Computed properties of Sr2NiVO6 (P4/mmm)

Sr2NiVO6 was built from Sr2FeVO6 (P4/mmm; itself made from SrFeO3 by substitution) by replacing Fe by Ni.

The geometry is from PBEsol (VASP, 520 eV cutoff) under symmetry constraints. Values from the machine-learned potential PET-OMat-S follow a separate relaxation.

Computing times, on virtual CPUs of a shared server
Method | k-points | One run
PBEsol (VASP) | 8×8×4 | 2.8 min on 1 CPU
PET-OMat-S | n/a | under 1 s on 1 CPU
One run is the wall time to compute the 10-atom cell from scratch, at fixed geometry with those k-points, plus any analysis of its bands, orbitals and charges, which differs between methods.

A machine-learned potential finds that this structure, once disturbed, distorts and gains at least 26 meV per atom. The density of states is a broadened average over interpolated bands, and can be 20% or more from the value at the Fermi level itself. The orbitals' densities at the program's own Fermi level add up to more than the PBEsol density of states. Two such values in three are over 10% too low, and some by half. The properties listed below are for a state with no moment on Ni.

Property | Method and value
Formation energy (eV/atom) | PBEsol gives −2.356
Volume per atom (Å³) | PBEsol gives 10.93, PET-OMat-S gives 11.89
Bulk modulus (GPa) | PET-OMat-S gives 130
Density of states at E_F (states/eV per atom) | PBEsol gives 0.22

It has no band gap in PBEsol, and the states at the Fermi level are mainly Ni d and O p.

At 0 K, PET-OMat-S finds it unstable, with imaginary vibration at the zone centre (down to 336i cm⁻¹).

The crystal is tetragonal (P4/mmm). Its primitive cell in POSCAR format:
Sr2NiVO6
1.0
3.8379 0 0
0 3.8379 0
0 0 7.4212
O V Ni Sr
6 1 1 2
Direct
0 0.5 0
0.5 0 0
0.5 0.5 0.7456
0 0.5 0.5
0.5 0 0.5
0.5 0.5 0.2544
0.5 0.5 0.5
0.5 0.5 0
0 0 0.7669
0 0 0.2331